Mn3CrGa2 (Amm2)

Mn3CrGa2 was built from Mn2Ga (I4/mmm) by replacing 25% of the Mn by Cr in an ordered pattern.

The geometry is from r2SCAN (VASP, 500 eV cutoff) under symmetry constraints. Single-point runs followed with RPA@r2SCAN (VASP). Values from PBEsol (VASP) and the machine-learned potential MACE-MPA-0 follow a separate relaxation.

Computing times, on virtual CPUs of a shared Intel Xeon server
Method | k-points | One run
r2SCAN (VASP) | 11×10×11 | not given
r2SCAN (GPAW) | 11×10×11 | 5.1 min on 8 CPUs
PBEsol (VASP) | 11×10×11 | not given
TPSS (VASP) | 11×10×11 | not given
TASK (VASP) | 11×10×11 | not given
RPA@r2SCAN (VASP) | n/a | not given
MACE-MPA-0 | n/a | under 1 s on 1 CPU
One run is the wall time to compute the 6-atom cell from scratch, at fixed geometry with those k-points, plus any analysis of its bands, orbitals and charges, which differs between methods. The RPA's time for a cell covers about twenty starts of its program, on the primitive cell and several k-meshes, which count as one run.

The properties listed below are for a state with no moment on Cr or Mn. The formation energy's elemental references include antiferromagnetic fcc Mn. The RPA's numerical error is about 5 meV per atom in a crystal with a clear gap and 15 in one without, or at times three times that, so it doesn't resolve smaller differences. Its formation energies count from magnetic elements whose own energies can be 0.1 to 0.2 eV per atom off. The density of states is a broadened average over interpolated bands, and can be 20% or more from the value at the Fermi level itself. A review of the runs doubts the formation energy from r2SCAN (VASP), as a missing or small moment may come from starting with too little spin, or none.

data_Mn3CrGa2
_symmetry_space_group_name_H-M 'Amm2'
_symmetry_Int_Tables_number 38
_cell_length_a 4.004
_cell_length_b 4.005
_cell_length_c 8.665
_cell_angle_alpha 90
_cell_angle_beta 90
_cell_angle_gamma 90
loop_
_atom_site_label
_atom_site_fract_x
_atom_site_fract_y
_atom_site_fract_z
Cr1 0 0 0.3189
Mn1 0.5 0 0.8226
Mn2 0.5 0 0.178
Mn3 0 0 0.6784
Ga1 0 0 0.001
Ga2 0.5 0 0.5011

Property | r2SCAN | PBEsol | RPA@r2SCAN | MACE-MPA-0
Formation energy (eV/atom) | 0.168 | −0.146 | −0.132 | −0.117
Volume per atom (Å³) | 11.58 | 11.47 | n/a | 12.45
Bulk modulus (GPa) | n/a | n/a | n/a | 120
Density of states within 0.4 eV of E_F (states/eV per atom) | 0.83 | 0.85 | n/a | n/a

It has no band gap in r2SCAN, and the states at the Fermi level are mainly Mn d.

At 0 K, MACE-MPA-0 finds no imaginary vibration in a supercell of 48 atoms. In r2SCAN it is unstable against its elements. In RPA@r2SCAN (VASP), at the r2SCAN geometry, this crystal's energy of mixing from Mn2Ga and Cr2Ga in the I4/mmm structure is −8.2 meV/atom.